Relaxed structures: Al8P2As3Sb3

In Al8P2As3Sb3, one Sb atom in 6 (site 3 of 3) was replaced by S, Sn or Bi. All runs used one cell of 32 atoms, in which the atoms and the lattice relaxed.

Al8P2As3Sb3 (Cm), relaxed in r2SCAN+D3(BJ)-ATM:
{"group": "Cm", "cell": {"a": 26.802, "b": 4.095, "c": 7.098, "beta": 95.0}, "sites": [["Al", "2a", 0.0081, 0.5, 0.4872], ["Al", "2a", 0.1264, 0.5, 0.8642], ["Al", "2a", 0.1329, 0, 0.3851], ["Al", "2a", 0.2448, 0, 0.7434], ["Al", "2a", 0.2498, 0.5, 0.2549], ["Al", "2a", 0.3722, 0.5, 0.5968], ["Al", "2a", 0.3723, 0, 0.149], ["Al", "2a", 0.4934, 0.5, 0.016], ["As", "2a", 0.1006, 0.5, 0.5258], ["As", "2a", 0.218, 0.5, 0.9084], ["As", "2a", 0.4649, 0, 0.1674], ["P", "2a", 0.2219, 0, 0.4052], ["P", "2a", 0.3399, 0.5, 0.276], ["Sb", "2a", 0.0919, 0, 0.0369], ["Sb", "2a", 0.3426, 0, 0.784], ["Sb", "2a", 0.4705, 0.5, 0.6499]]}

Al8P2As3Sb3 (started in Cm), relaxed in HISS:
32
Lattice="0.6214 -4.0907 -7.0656 -0.6222 -4.0899 7.065 -13.4091 -2.0464 -0.0037" pbc="T T T"
Al 0.441 -4.091 -6.957
Al -6.246 -4.091 -5.265
P -3.841 -4.091 -5.112
Al -9.467 -6.137 -4.348
P -7.093 -6.136 -4.204
As -10.423 -4.091 -3.352
Al -3.177 -4.09 -2.845
Sb -0.578 -4.091 -2.475
Al -6.683 -6.136 -1.816
Sb -4.09 -6.136 -1.529
Sb -4.089 -2.045 -1.529
Al -9.934 -8.182 -0.961
Al -9.934 -4.091 -0.961
As -7.508 -8.181 -0.651
As -7.507 -4.091 -0.651
Al -0.181 -4.09 0.108
Sb -10.964 -6.136 0.256
Sb -10.964 -2.046 0.256
Al -3.515 -6.136 1.049
Al -3.515 -2.045 1.049
As -1.042 -6.136 1.179
As -1.042 -2.045 1.179
Al -6.868 -4.091 1.8
P -4.462 -4.091 1.953
Al -10.088 -6.136 2.717
P -7.715 -6.136 2.862
Al -13.502 -8.182 3.439
Al -13.502 -4.092 3.44
As -11.045 -4.091 3.713
Al -3.799 -4.09 4.22
Sb -1.2 -4.091 4.59
Al -7.304 -6.136 5.249

Al8P2As3Sb3 (started in Cm), relaxed in HSE06:
32
Lattice="0.6233 -4.1068 -7.0919 -0.6236 -4.1064 7.0916 -13.4534 -2.0539 -0.0044" pbc="T T T"
Al 0.44 -4.107 -6.983
Al -6.267 -4.107 -5.284
P -3.855 -4.107 -5.132
Al -9.495 -6.161 -4.365
P -7.114 -6.16 -4.22
As -10.455 -4.107 -3.365
Al -3.187 -4.107 -2.857
Sb -0.579 -4.107 -2.485
Al -6.706 -6.16 -1.825
Sb -4.103 -6.16 -1.535
Sb -4.102 -2.054 -1.535
Al -9.967 -8.214 -0.964
Al -9.967 -4.107 -0.964
As -7.531 -8.214 -0.652
As -7.531 -4.107 -0.652
Al -0.183 -4.106 0.109
Sb -11.002 -6.16 0.258
Sb -11.002 -2.054 0.258
Al -3.53 -6.16 1.054
Al -3.529 -2.053 1.054
As -1.048 -6.16 1.183
As -1.048 -2.053 1.183
Al -6.89 -4.107 1.808
P -4.478 -4.107 1.96
Al -10.118 -6.16 2.727
P -7.737 -6.16 2.871
Al -13.544 -8.214 3.451
Al -13.544 -4.107 3.451
As -11.078 -4.107 3.727
Al -3.811 -4.107 4.234
Sb -1.202 -4.106 4.606
Al -7.329 -6.16 5.267

S substituting for Sb (site 3 of 3) in Al8P2As3Sb3 (Cm), 1 in 6, relaxed in r2SCAN:
32
Lattice="0.6234 -4.0801 -7.0642 -0.6212 -4.0876 7.0687 -13.2766 -2.0384 0.0102" pbc="T T T"
Al -12.643 -6.118 -6.928
Al -6.19 -4.083 -5.259
P -3.794 -4.085 -5.12
Al -9.42 -6.126 -4.392
P -7.059 -6.123 -4.238
As -10.319 -4.066 -3.342
Al -3.182 -4.096 -2.845
Sb -0.586 -4.09 -2.466
Al -6.764 -6.123 -1.822
Sb -4.143 -6.124 -1.523
Sb -4.038 -2.039 -1.516
Al -9.892 -8.255 -0.919
Al -9.886 -3.998 -0.915
As -7.484 -8.202 -0.62
As -7.472 -4.041 -0.617
Al -0.193 -4.085 0.112
Sb -10.856 -6.126 0.269
S -10.803 -2.04 0.277
Al -3.472 -6.145 1.039
Al -3.45 -2.021 1.049
As -0.971 -6.16 1.161
As -0.955 -2.007 1.165
Al -6.776 -4.076 1.813
P -4.354 -4.078 1.966
Al -9.962 -6.125 2.725
P -7.606 -6.12 2.866
Al -13.382 -8.174 3.456
Al -13.364 -4.074 3.453
As -10.934 -4.098 3.722
Al -3.755 -4.069 4.259
Sb -1.13 -4.078 4.639
Al -7.247 -6.124 5.251

S substituting for Sb (site 3 of 3) in Al8P2As3Sb3 (Cm), 1 in 6, relaxed in PBEsol:
32
Lattice="0.6211 -4.0768 -7.0504 -0.6193 -4.0792 7.0519 -13.2389 -2.036 0.0088" pbc="T T T"
Al -12.604 -6.109 -6.919
Al -6.175 -4.078 -5.255
P -3.79 -4.081 -5.118
Al -9.378 -6.115 -4.394
P -7.023 -6.117 -4.24
As -10.28 -4.06 -3.337
Al -3.179 -4.096 -2.847
Sb -0.586 -4.087 -2.466
Al -6.762 -6.115 -1.824
Sb -4.143 -6.115 -1.517
Sb -4.02 -2.041 -1.508
Al -9.872 -8.241 -0.909
Al -9.865 -3.995 -0.904
As -7.462 -8.194 -0.622
As -7.449 -4.034 -0.613
Al -0.216 -4.078 0.111
Sb -10.845 -6.118 0.275
S -10.775 -2.038 0.279
Al -3.472 -6.137 1.038
Al -3.445 -2.016 1.055
As -0.978 -6.155 1.158
As -0.957 -1.998 1.164
Al -6.748 -4.071 1.805
P -4.337 -4.072 1.956
Al -9.916 -6.117 2.714
P -7.565 -6.111 2.852
Al -13.34 -8.16 3.445
Al -13.314 -4.068 3.444
As -10.887 -4.093 3.711
Al -3.75 -4.06 4.248
Sb -1.128 -4.069 4.624
Al -7.225 -6.114 5.234

S substituting for Sb (site 3 of 3) in Al8P2As3Sb3 (Cm), 1 in 6, relaxed in r2SCAN+D3(BJ)-ATM:
32
Lattice="0.6215 -4.0617 -7.0357 -0.6186 -4.0744 7.0433 -13.2231 -2.0292 0.0115" pbc="T T T"
Al -12.589 -6.09 -6.898
Al -6.167 -4.064 -5.238
P -3.78 -4.067 -5.102
Al -9.381 -6.1 -4.378
P -7.028 -6.096 -4.221
As -10.273 -4.048 -3.328
Al -3.17 -4.08 -2.834
Sb -0.584 -4.073 -2.454
Al -6.742 -6.099 -1.813
Sb -4.13 -6.099 -1.514
Sb -4.021 -2.03 -1.508
Al -9.856 -8.224 -0.912
Al -9.849 -3.981 -0.907
As -7.455 -8.169 -0.613
As -7.442 -4.023 -0.611
Al -0.195 -4.07 0.114
Sb -10.814 -6.102 0.271
S -10.76 -2.03 0.28
Al -3.457 -6.123 1.038
Al -3.435 -2.013 1.047
As -0.968 -6.138 1.159
As -0.951 -1.998 1.162
Al -6.747 -4.06 1.808
P -4.334 -4.063 1.958
Al -9.919 -6.102 2.717
P -7.571 -6.095 2.857
Al -13.326 -8.143 3.447
Al -13.305 -4.058 3.442
As -10.885 -4.082 3.708
Al -3.739 -4.054 4.244
Sb -1.124 -4.063 4.625
Al -7.219 -6.1 5.234

S substituting for Sb (site 3 of 3) in Al8P2As3Sb3 (Cm), 1 in 6, relaxed in HSE06:
32
Lattice="0.6251 -4.0779 -7.0683 -0.6257 -4.0694 7.0633 -13.2861 -2.0377 0.013" pbc="T T T"
Al -12.643 -6.11 -6.932
Al -6.191 -4.082 -5.261
P -3.797 -4.082 -5.121
Al -9.431 -6.114 -4.386
P -7.067 -6.118 -4.241
As -10.328 -4.062 -3.343
Al -3.18 -4.094 -2.847
Sb -0.585 -4.085 -2.472
Al -6.78 -6.114 -1.826
Sb -4.155 -6.114 -1.531
Sb -4.04 -2.039 -1.518
Al -9.905 -8.243 -0.925
Al -9.89 -3.981 -0.922
As -7.494 -8.188 -0.622
As -7.475 -4.038 -0.615
Al -0.181 -4.072 0.104
Sb -10.858 -6.111 0.258
S -10.817 -2.039 0.283
Al -3.478 -6.129 1.029
Al -3.453 -2.014 1.045
As -0.978 -6.14 1.152
As -0.958 -2.001 1.163
Al -6.777 -4.066 1.812
P -4.36 -4.066 1.964
Al -9.975 -6.109 2.718
P -7.616 -6.106 2.863
Al -13.397 -8.15 3.449
Al -13.373 -4.07 3.453
As -10.943 -4.089 3.723
Al -3.758 -4.055 4.255
Sb -1.138 -4.065 4.637
Al -7.253 -6.105 5.25

Sn substituting for Sb (site 3 of 3) in Al8P2As3Sb3 (Cm), 1 in 6, relaxed in r2SCAN:
32
Lattice="0.6532 -4.0566 -7.1401 -0.6533 -4.0566 7.1401 -13.5508 -2.0283 0.0436" pbc="T T T"
Al 0.451 -4.057 -7.005
Al -6.292 -4.059 -5.296
P -3.872 -4.056 -5.149
Al -9.523 -6.084 -4.376
P -7.139 -6.083 -4.204
As -10.521 -4.06 -3.359
Al -3.185 -4.056 -2.879
Sb -0.575 -4.056 -2.485
Al -6.717 -6.084 -1.815
Sb -4.111 -6.086 -1.52
Sb -4.125 -2.027 -1.527
Al -9.992 -8.17 -0.969
Al -9.995 -4 -0.971
As -7.564 -8.108 -0.63
As -7.57 -4.061 -0.632
Al -0.192 -4.057 0.12
Sb -11.084 -6.085 0.285
Sn -11.151 -2.028 0.342
Al -3.563 -6.076 1.079
Al -3.568 -2.037 1.075
As -1.089 -6.075 1.216
As -1.093 -2.038 1.214
Al -6.96 -4.054 1.842
P -4.549 -4.057 1.988
Al -10.201 -6.086 2.773
P -7.814 -6.087 2.92
Al -13.643 -8.105 3.515
Al -13.644 -4.066 3.514
As -11.173 -4.053 3.781
Al -3.847 -4.057 4.251
Sb -1.249 -4.057 4.666
Al -7.387 -6.086 5.321

Sn substituting for Sb (site 3 of 3) in Al8P2As3Sb3 (Cm), 1 in 6, relaxed in PBEsol:
32
Lattice="0.6537 -4.0434 -7.126 -0.6538 -4.0434 7.126 -13.5239 -2.0218 0.047" pbc="T T T"
Al 0.431 -4.043 -6.991
Al -6.279 -4.045 -5.283
P -3.869 -4.043 -5.145
Al -9.488 -6.064 -4.37
P -7.112 -6.063 -4.191
As -10.486 -4.048 -3.352
Al -3.174 -4.044 -2.88
Sb -0.569 -4.043 -2.485
Al -6.7 -6.064 -1.807
Sb -4.095 -6.066 -1.513
Sb -4.109 -2.021 -1.522
Al -9.978 -8.154 -0.96
Al -9.983 -3.976 -0.961
As -7.551 -8.083 -0.622
As -7.558 -4.048 -0.624
Al -0.2 -4.044 0.117
Sb -11.071 -6.066 0.282
Sn -11.152 -2.021 0.354
Al -3.562 -6.055 1.084
Al -3.569 -2.032 1.078
As -1.096 -6.053 1.222
As -1.1 -2.034 1.219
Al -6.952 -4.041 1.841
P -4.552 -4.044 1.979
Al -10.172 -6.067 2.761
P -7.791 -6.067 2.917
Al -13.6 -8.077 3.51
Al -13.601 -4.053 3.509
As -11.137 -4.039 3.774
Al -3.839 -4.043 4.234
Sb -1.245 -4.044 4.654
Al -7.372 -6.066 5.313

Sn substituting for Sb (site 3 of 3) in Al8P2As3Sb3 (Cm), 1 in 6, relaxed in r2SCAN+D3(BJ)-ATM:
32
Lattice="0.6518 -4.039 -7.1149 -0.6519 -4.0391 7.115 -13.502 -2.0195 0.0453" pbc="T T T"
Al 0.446 -4.039 -6.979
Al -6.27 -4.041 -5.278
P -3.859 -4.038 -5.132
Al -9.485 -6.058 -4.36
P -7.11 -6.057 -4.188
As -10.479 -4.043 -3.347
Al -3.173 -4.039 -2.87
Sb -0.572 -4.039 -2.476
Al -6.693 -6.058 -1.807
Sb -4.095 -6.061 -1.513
Sb -4.108 -2.017 -1.52
Al -9.957 -8.137 -0.964
Al -9.961 -3.98 -0.965
As -7.538 -8.074 -0.625
As -7.543 -4.044 -0.627
Al -0.193 -4.039 0.12
Sb -11.046 -6.059 0.284
Sn -11.116 -2.019 0.345
Al -3.551 -6.05 1.077
Al -3.557 -2.028 1.072
As -1.088 -6.048 1.214
As -1.092 -2.03 1.212
Al -6.937 -4.036 1.836
P -4.536 -4.04 1.978
Al -10.162 -6.059 2.762
P -7.784 -6.06 2.911
Al -13.589 -8.07 3.503
Al -13.59 -4.048 3.502
As -11.13 -4.036 3.769
Al -3.832 -4.039 4.232
Sb -1.244 -4.04 4.65
Al -7.361 -6.059 5.303

Sn substituting for Sb (site 3 of 3) in Al8P2As3Sb3 (Cm), 1 in 6, relaxed in HSE06:
32
Lattice="0.6422 -4.0721 -7.1098 -0.6431 -4.0683 7.1076 -13.553 -2.0366 0.0225" pbc="T T T"
Al 0.42 -4.072 -6.98
Al -6.293 -4.073 -5.279
P -3.878 -4.071 -5.131
Al -9.517 -6.105 -4.365
P -7.141 -6.106 -4.2
As -10.535 -4.074 -3.371
Al -3.191 -4.07 -2.86
Sb -0.578 -4.07 -2.489
Al -6.709 -6.106 -1.817
Sb -4.109 -6.108 -1.524
Sb -4.126 -2.035 -1.53
Al -9.985 -8.186 -0.982
Al -9.988 -4.027 -0.984
As -7.561 -8.137 -0.641
As -7.565 -4.076 -0.641
Al -0.202 -4.07 0.109
Sb -11.094 -6.107 0.266
Sn -11.169 -2.039 0.326
Al -3.568 -6.096 1.071
Al -3.574 -2.044 1.066
As -1.092 -6.093 1.203
As -1.097 -2.047 1.201
Al -6.95 -4.069 1.828
P -4.545 -4.071 1.976
Al -10.192 -6.106 2.743
P -7.808 -6.107 2.892
Al -13.656 -8.133 3.485
Al -13.658 -4.078 3.485
As -11.177 -4.069 3.738
Al -3.84 -4.07 4.239
Sb -1.237 -4.07 4.63
Al -7.373 -6.106 5.285

Bi substituting for Sb (site 3 of 3) in Al8P2As3Sb3 (Cm), 1 in 6, relaxed in r2SCAN:
32
Lattice="0.6252 -4.1169 -7.1102 -0.6252 -4.1169 7.1103 -13.4744 -2.0585 -0.0028" pbc="T T T"
Al 0.38 -4.117 -7.002
Al -6.275 -4.116 -5.297
P -3.86 -4.116 -5.144
Al -9.495 -6.175 -4.346
P -7.113 -6.175 -4.222
As -10.468 -4.117 -3.377
Al -3.19 -4.115 -2.865
Sb -0.576 -4.116 -2.489
Al -6.695 -6.175 -1.824
Sb -4.091 -6.176 -1.537
Sb -4.108 -2.058 -1.539
Al -9.963 -8.207 -0.984
Al -9.964 -4.144 -0.985
As -7.53 -8.229 -0.655
As -7.532 -4.122 -0.656
Al -0.185 -4.117 0.111
Sb -11.018 -6.175 0.261
Bi -11.034 -2.059 0.256
Al -3.539 -6.171 1.061
Al -3.543 -2.063 1.059
As -1.06 -6.167 1.195
As -1.063 -2.066 1.193
Al -6.908 -4.118 1.812
P -4.497 -4.118 1.964
Al -10.134 -6.176 2.737
P -7.751 -6.176 2.882
Al -13.562 -8.236 3.463
Al -13.566 -4.114 3.463
As -11.094 -4.116 3.734
Al -3.821 -4.119 4.238
Sb -1.21 -4.118 4.612
Al -7.341 -6.176 5.283

Bi substituting for Sb (site 3 of 3) in Al8P2As3Sb3 (Cm), 1 in 6, relaxed in PBEsol:
32
Lattice="0.6229 -4.11 -7.0934 -0.623 -4.11 7.0934 -13.4406 -2.0551 -0.0041" pbc="T T T"
Al 0.356 -4.11 -6.989
Al -6.262 -4.109 -5.284
P -3.856 -4.109 -5.138
Al -9.46 -6.165 -4.34
P -7.083 -6.164 -4.213
As -10.427 -4.111 -3.373
Al -3.181 -4.107 -2.865
Sb -0.571 -4.109 -2.488
Al -6.676 -6.165 -1.819
Sb -4.072 -6.166 -1.531
Sb -4.092 -2.054 -1.533
Al -9.944 -8.193 -0.978
Al -9.945 -4.138 -0.979
As -7.511 -8.215 -0.651
As -7.514 -4.115 -0.653
Al -0.199 -4.11 0.11
Sb -11.003 -6.165 0.263
Bi -11.025 -2.055 0.257
Al -3.537 -6.16 1.065
Al -3.541 -2.06 1.062
As -1.066 -6.156 1.198
As -1.069 -2.064 1.197
Al -6.894 -4.111 1.808
P -4.494 -4.111 1.952
Al -10.097 -6.165 2.727
P -7.72 -6.166 2.874
Al -13.513 -8.224 3.453
Al -13.517 -4.106 3.453
As -11.051 -4.109 3.721
Al -3.81 -4.113 4.221
Sb -1.202 -4.111 4.592
Al -7.322 -6.165 5.271

Bi substituting for Sb (site 3 of 3) in Al8P2As3Sb3 (Cm), 1 in 6, relaxed in r2SCAN+D3(BJ)-ATM:
32
Lattice="0.6226 -4.1014 -7.083 -0.6226 -4.1014 7.083 -13.4238 -2.0507 -0.0034" pbc="T T T"
Al 0.374 -4.101 -6.975
Al -6.253 -4.1 -5.278
P -3.847 -4.101 -5.127
Al -9.457 -6.152 -4.331
P -7.084 -6.151 -4.207
As -10.425 -4.102 -3.365
Al -3.177 -4.099 -2.856
Sb -0.573 -4.1 -2.479
Al -6.67 -6.152 -1.817
Sb -4.074 -6.152 -1.53
Sb -4.091 -2.05 -1.532
Al -9.926 -8.176 -0.98
Al -9.928 -4.128 -0.981
As -7.502 -8.198 -0.652
As -7.504 -4.106 -0.653
Al -0.188 -4.101 0.112
Sb -10.98 -6.152 0.26
Bi -10.997 -2.051 0.255
Al -3.527 -6.148 1.058
Al -3.531 -2.055 1.056
As -1.059 -6.144 1.192
As -1.062 -2.059 1.19
Al -6.883 -4.103 1.804
P -4.482 -4.102 1.954
Al -10.093 -6.152 2.725
P -7.719 -6.153 2.87
Al -13.507 -8.205 3.449
Al -13.51 -4.099 3.449
As -11.049 -4.101 3.718
Al -3.806 -4.104 4.22
Sb -1.204 -4.103 4.593
Al -7.313 -6.152 5.263

Bi substituting for Sb (site 3 of 3) in Al8P2As3Sb3 (Cm), 1 in 6, relaxed in HISS:
32
Lattice="0.6229 -4.0968 -7.0766 -0.6237 -4.096 7.0761 -13.4312 -2.0495 -0.0028" pbc="T T T"
Al 0.386 -4.097 -6.972
Al -6.254 -4.096 -5.271
P -3.847 -4.096 -5.117
Al -9.467 -6.146 -4.327
P -7.094 -6.145 -4.203
As -10.438 -4.098 -3.359
Al -3.179 -4.095 -2.849
Sb -0.577 -4.096 -2.479
Al -6.673 -6.145 -1.816
Sb -4.081 -6.145 -1.531
Sb -4.096 -2.048 -1.532
Al -9.932 -8.169 -0.976
Al -9.933 -4.122 -0.977
As -7.508 -8.189 -0.653
As -7.509 -4.102 -0.653
Al -0.181 -4.096 0.107
Sb -10.981 -6.146 0.258
Bi -10.997 -2.049 0.255
Al -3.527 -6.141 1.055
Al -3.53 -2.053 1.053
As -1.055 -6.137 1.186
As -1.057 -2.056 1.185
Al -6.884 -4.098 1.804
P -4.481 -4.097 1.957
Al -10.103 -6.145 2.722
P -7.729 -6.146 2.868
Al -13.522 -8.196 3.447
Al -13.525 -4.095 3.447
As -11.062 -4.097 3.717
Al -3.808 -4.098 4.221
Sb -1.208 -4.098 4.588
Al -7.316 -6.145 5.258

Bi substituting for Sb (site 3 of 3) in Al8P2As3Sb3 (Cm), 1 in 6, relaxed in HSE06:
32
Lattice="0.6251 -4.1133 -7.104 -0.6254 -4.113 7.1038 -13.4755 -2.0571 -0.0029" pbc="T T T"
Al 0.382 -4.113 -7
Al -6.275 -4.112 -5.29
P -3.861 -4.113 -5.139
Al -9.494 -6.17 -4.344
P -7.114 -6.17 -4.219
As -10.469 -4.114 -3.373
Al -3.19 -4.111 -2.862
Sb -0.578 -4.112 -2.489
Al -6.694 -6.17 -1.824
Sb -4.092 -6.17 -1.536
Sb -4.108 -2.056 -1.537
Al -9.965 -8.201 -0.98
Al -9.966 -4.14 -0.98
As -7.531 -8.222 -0.654
As -7.533 -4.118 -0.655
Al -0.184 -4.113 0.108
Sb -11.02 -6.17 0.261
Bi -11.036 -2.057 0.257
Al -3.541 -6.165 1.061
Al -3.545 -2.061 1.059
As -1.061 -6.162 1.192
As -1.063 -2.064 1.191
Al -6.908 -4.114 1.812
P -4.498 -4.114 1.963
Al -10.133 -6.17 2.733
P -7.751 -6.171 2.879
Al -13.564 -8.23 3.46
Al -13.567 -4.111 3.46
As -11.095 -4.113 3.731
Al -3.821 -4.115 4.236
Sb -1.211 -4.114 4.604
Al -7.34 -6.17 5.277
